Relaxed structures: TiCu3Al

In TiCu3Al, every Ti atom was replaced by Nb or Ta. Each began in the structure of TiCu3Al, and the atoms and the lattice relaxed within its symmetry.

TiCu3Al (Cmcm), relaxed in PBEsol (our DFT code):
{"group": "Cmcm", "cell": {"a": 4.176, "b": 14.637, "c": 4.2}, "sites": [["Al", "4c", 0, 0.3538, 0.75], ["Cu", "4c", 0, 0.0462, 0.25], ["Cu", "4c", 0, 0.2476, 0.25], ["Cu", "4c", 0, 0.4561, 0.25], ["Ti", "4c", 0, 0.1477, 0.75]]}

TiCu3Al (Cmcm), relaxed in SG4 (VASP):
{"group": "Cmcm", "cell": {"a": 4.176, "b": 14.712, "c": 4.199}, "sites": [["Al", "4c", 0, 0.3537, 0.75], ["Cu", "4c", 0, 0.0461, 0.25], ["Cu", "4c", 0, 0.2478, 0.25], ["Cu", "4c", 0, 0.456, 0.25], ["Ti", "4c", 0, 0.1479, 0.75]]}

TiCu3Al (Cmcm), relaxed in HSE06 (our DFT code):
{"group": "Cmcm", "cell": {"a": 4.19, "b": 14.957, "c": 4.22}, "sites": [["Al", "4c", 0, 0.3531, 0.75], ["Cu", "4c", 0, 0.0472, 0.25], ["Cu", "4c", 0, 0.2475, 0.25], ["Cu", "4c", 0, 0.4555, 0.25], ["Ti", "4c", 0, 0.1492, 0.75]]}

NbCu3Al (Cmcm), relaxed in PBEsol (our DFT code):
{"group": "Cmcm", "cell": {"a": 4.151, "b": 15.426, "c": 4.149}, "sites": [["Al", "4c", 0, 0.3555, 0.25], ["Cu", "4c", 0, 0.0429, 0.75], ["Cu", "4c", 0, 0.2499, 0.75], ["Cu", "4c", 0, 0.4569, 0.75], ["Nb", "4c", 0, 0.1464, 0.25]]}

NbCu3Al (Cmcm), relaxed in SG4 (VASP):
{"group": "Cmcm", "cell": {"a": 4.15, "b": 15.471, "c": 4.148}, "sites": [["Al", "4c", 0, 0.3553, 0.25], ["Cu", "4c", 0, 0.043, 0.75], ["Cu", "4c", 0, 0.2498, 0.75], ["Cu", "4c", 0, 0.4568, 0.75], ["Nb", "4c", 0, 0.1466, 0.25]]}

NbCu3Al (Cmcm), relaxed in HSE06 (our DFT code):
{"group": "Cmcm", "cell": {"a": 4.17, "b": 15.638, "c": 4.178}, "sites": [["Al", "4c", 0, 0.3551, 0.75], ["Cu", "4c", 0, 0.0439, 0.25], ["Cu", "4c", 0, 0.2495, 0.25], ["Cu", "4c", 0, 0.4565, 0.25], ["Nb", "4c", 0, 0.1475, 0.75]]}

TaCu3Al (Cmcm), relaxed in PBEsol (our DFT code):
{"group": "Cmcm", "cell": {"a": 4.202, "b": 14.988, "c": 4.202}, "sites": [["Al", "4c", 0, 0.3551, 0.25], ["Cu", "4c", 0, 0.0433, 0.75], ["Cu", "4c", 0, 0.2492, 0.75], ["Cu", "4c", 0, 0.4559, 0.75], ["Ta", "4c", 0, 0.1466, 0.25]]}

TaCu3Al (Cmcm), relaxed in SG4 (VASP):
{"group": "Cmcm", "cell": {"a": 4.203, "b": 15.043, "c": 4.203}, "sites": [["Al", "4c", 0, 0.355, 0.75], ["Cu", "4c", 0, 0.0434, 0.25], ["Cu", "4c", 0, 0.2493, 0.25], ["Cu", "4c", 0, 0.4559, 0.25], ["Ta", "4c", 0, 0.1468, 0.75]]}

TaCu3Al (Cmcm), relaxed in HSE06 (our DFT code):
{"group": "Cmcm", "cell": {"a": 4.217, "b": 15.241, "c": 4.22}, "sites": [["Al", "4c", 0, 0.3547, 0.75], ["Cu", "4c", 0, 0.0442, 0.25], ["Cu", "4c", 0, 0.2491, 0.25], ["Cu", "4c", 0, 0.4556, 0.25], ["Ta", "4c", 0, 0.1476, 0.75]]}
